Relaxed structures: InAl3O6

Biaxial strain was applied to InAl3O6 in the (10-10) plane. Positive strain is tensile. The atoms and the rest of the lattice relaxed, so that the only stress is the imposed one.

InAl3O6 (R3), -0.75% biaxial strain in the (10-10) plane, relaxed in PBEsol (GPAW):
10
Lattice="2.4699 -4.4145 1.4471 -2.4702 -4.4145 1.4475 0.0003 -4.4107 -2.883" pbc="T T T"
O 0.532 -7.728 -1.543
O -0.903 -5.434 -1.488
In 0.007 -11.489 0.016
Al 0.001 -8.644 0.003
O 1.727 -5.439 -0.043
Al -0.001 -4.653 0.008
Al -0.001 -1.92 -0.003
O -1.591 -7.727 0.318
O 1.055 -7.729 1.248
O -0.826 -5.435 1.543

InAl3O6 (R3), +0.75% biaxial strain in the (10-10) plane, relaxed in PBEsol (GPAW):
10
Lattice="2.5075 -4.4784 1.4241 -2.5072 -4.4784 1.4235 -0.0003 -4.483 -2.862" pbc="T T T"
O 0.545 -7.851 -1.54
O -0.916 -5.522 -1.479
O 1.753 -5.517 -0.05
In -0.007 -11.644 -0.019
Al -0.001 -8.777 -0.005
Al 0.001 -4.714 -0.009
Al 0.001 -1.95 0.004
O -1.617 -7.852 0.289
O 1.077 -7.851 1.223
O -0.834 -5.521 1.514

InAl3O6 (R3), +1.5% biaxial strain in the (10-10) plane, relaxed in PBEsol (GPAW):
10
Lattice="2.5264 -4.5102 1.4125 -2.5257 -4.5102 1.4113 -0.0007 -4.5195 -2.8531" pbc="T T T"
O 0.551 -7.913 -1.541
O -0.922 -5.567 -1.476
O 1.766 -5.557 -0.055
In -0.014 -11.722 -0.037
Al -0.002 -8.843 -0.01
Al 0.001 -4.744 -0.018
Al 0.002 -1.964 0.008
O -1.631 -7.915 0.274
O 1.087 -7.912 1.209
O -0.837 -5.564 1.5

InAl3O6 (R3), +1.5% biaxial strain in the (10-10) plane, other dimensions held, relaxed in PBEsol (GPAW):
10
Lattice="2.526 -4.5133 1.4369 -2.526 -4.5133 1.4369 0 -4.5133 -2.8737" pbc="T T T"
O 0.554 -7.912 -1.542
O -0.923 -5.564 -1.48
In -0.008 -11.722 -0.006
Al -0.002 -8.839 0.004
O 1.767 -5.559 -0.046
Al 0 -4.745 -0.004
Al 0.001 -1.961 0.007
O -1.635 -7.916 0.296
O 1.084 -7.915 1.243
O -0.838 -5.566 1.529
